LaY5Sc2O12 (P1)

This crystal was modelled from Y3ScO6 (R-3) by replacing 16.7% of the Y by La in an ordered pattern.

The DFT code relaxed the cell in HSE06, with the DFT code's soft PAW datasets, plane waves to 420 eV, Gaussian smearing of 0.02 eV, and energies, forces and stresses corrected to twice the k-points along each axis by r2SCAN's change. A copy was also relaxed with r2SCAN.

Computing times, on virtual CPUs of a shared AMD EPYC server
Method | k-points | One run
HSE06 | 3×3×3 | 1.8 min on 2 CPUs
r2SCAN | 3×3×3 | 87 s on 1 CPU
DD-RSH-CAM | 2×2×2 | 80 s on 1 CPU
One run is the wall time to compute the 20-atom cell from scratch, at fixed geometry with those k-points, plus any analysis of its bands, orbitals and charges, which differs between methods. One run of DD-RSH-CAM leaves out the run for its permittivity. Semilocal runs correct the energies, forces and stresses of HSE06 for a coarse k-mesh, and a single run's time leaves them out.

The HSE06 k-mesh is coarse, which can put its gap about 0.05 eV off.

The crystal is triclinic (P1). Its primitive cell in fractional coordinates:
a, b, c = 6.647, 6.589, 6.584 Å; α, β, γ = 92.2°, 92.06°, 91.97°
O 0.9096 0.0422 0.6955
O 0.0947 0.9627 0.3063
O 0.694 0.9082 0.0398
O 0.3049 0.0753 0.961
O 0.0196 0.6946 0.9003
O 0.9479 0.2985 0.0969
O 0.4429 0.594 0.2003
O 0.5757 0.4108 0.804
O 0.1973 0.4372 0.5676
O 0.8087 0.57 0.4167
O 0.5868 0.1954 0.4329
O 0.4167 0.8072 0.5712
Sc 0.9963 0.9954 0.0024
Sc 0.5046 0.503 0.5008
La 0.2441 0.4309 0.9399
Y 0.7502 0.5687 0.0629
Y 0.9368 0.2491 0.4323
Y 0.0619 0.7565 0.5649
Y 0.4343 0.9418 0.2499
Y 0.5729 0.0584 0.7543

Property | Method and value
Band gap (eV) | HSE06 gives 6.00, r2SCAN gives 4.95
Formation energy (eV/atom) | HSE06 gives −3.715, r2SCAN gives −3.852
Volume per atom (Å³) | HSE06 gives 14.39, r2SCAN gives 14.48

In HSE06 the gap is indirect.

At 0 K, HSE06 finds no imaginary vibration at the zone centre. Its HSE06 energy of mixing from Y3ScO6 and La3ScO6 in the R-3 structure is +8 meV/atom.